Relaxed structures: Nb3Ni5Sb5

In Nb3Ni5Sb5, one Nb atom in 6 (site 1 of 2) was replaced by Ti, Mn or Mo. All runs used one cell of 26 atoms, in which the atoms and the lattice relaxed.

Ti substituting for Nb (site 1 of 2) in Nb3Ni5Sb5 (C2), 1 in 6, relaxed in r2SCAN:
26
Lattice="6.5296 -2.9627 -0.0149 -0.0065 2.9603 6.5579 -6.5336 -5.9225 6.5747" pbc="T T T"
Sb 3.815 -2.919 1.455
Ni -0.731 -1.434 1.845
Sb 1.162 0.072 2.632
Ni 3.265 -1.264 3.269
Sb -1.169 -2.886 3.898
Ni 0.724 -4.4 4.721
Ni 0.724 1.526 4.702
Sb 2.725 -2.92 5.075
Nb 2.624 -5.887 5.239
Nb 2.628 0.045 5.224
Ni -1.982 -1.535 6.006
Sb -0.006 -5.951 6.565
Nb -0.008 -2.962 6.565
Sb -0.004 0.015 6.552
Ti -0.006 2.958 6.553
Ni -4.55 -4.496 7.127
Ni 1.971 -1.535 7.113
Nb -2.636 -5.882 7.889
Nb 3.893 -2.919 7.872
Sb -2.737 -2.92 8.048
Ni -0.738 -4.4 8.408
Sb 1.16 -2.881 9.221
Ni -3.277 -1.256 9.851
Sb -1.17 -5.85 10.48
Sb -3.822 -2.92 11.656
Ni -1.995 -4.497 12.563

Mn substituting for Nb (site 1 of 2) in Nb3Ni5Sb5 (C2), 1 in 6, spin-polarized, relaxed in r2SCAN:
26
Lattice="6.5198 -2.9576 0.0163 0.0276 2.9611 6.5579 -6.5041 -5.9377 6.547" pbc="T T T"
Sb 3.804 -2.914 1.464
Ni -0.737 -1.447 1.87
Sb 1.175 0.057 2.633
Ni 3.286 -1.264 3.287
Sb -1.154 -2.914 3.892
Ni 0.741 -4.4 4.723
Ni 0.763 1.516 4.677
Sb 2.737 -2.921 5.093
Nb 2.662 0.039 5.242
Nb 2.64 -5.884 5.253
Ni -1.952 -1.533 5.987
Sb 0.021 0.022 6.546
Sb 0.018 -5.963 6.565
Nb 0.019 -2.964 6.569
Mn 0.031 2.957 6.555
Ni -4.499 -4.49 7.112
Ni 1.99 -1.527 7.131
Nb -2.599 -5.888 7.885
Nb 3.907 -2.921 7.882
Sb -2.696 -2.926 8.034
Ni -0.699 -4.406 8.415
Sb 1.189 -2.893 9.237
Ni -3.235 -1.264 9.834
Sb -1.127 -5.855 10.48
Sb -3.764 -2.93 11.645
Ni -1.947 -4.496 12.558

Mo substituting for Nb (site 1 of 2) in Nb3Ni5Sb5 (C2), 1 in 6, relaxed in r2SCAN:
26
Lattice="6.5031 -2.9651 0.0072 0.0174 2.9666 6.5555 -6.4873 -5.9324 6.5473" pbc="T T T"
Sb 3.777 -2.923 1.484
Ni -0.724 -1.41 1.817
Sb 1.15 0.093 2.673
Ni 3.256 -1.249 3.285
Sb -1.135 -2.885 3.868
Ni 0.744 -4.407 4.709
Ni 0.749 1.553 4.737
Sb 2.734 -2.924 5.082
Nb 2.637 -5.891 5.224
Nb 2.637 0.037 5.238
Ni -1.952 -1.531 5.98
Sb 0.019 -5.952 6.552
Mo -6.482 -5.924 6.553
Nb 0.015 -2.967 6.552
Sb 0.015 0.003 6.556
Ni -4.536 -4.527 7.109
Ni 1.98 -1.532 7.125
Nb -2.6 -5.893 7.885
Nb 3.895 -2.925 7.879
Sb -2.713 -2.932 8.018
Ni -0.716 -4.413 8.4
Sb 1.172 -2.899 9.223
Ni -3.223 -1.258 9.822
Sb -1.126 -5.852 10.458
Sb -3.728 -2.928 11.634
Ni -1.915 -4.522 12.559
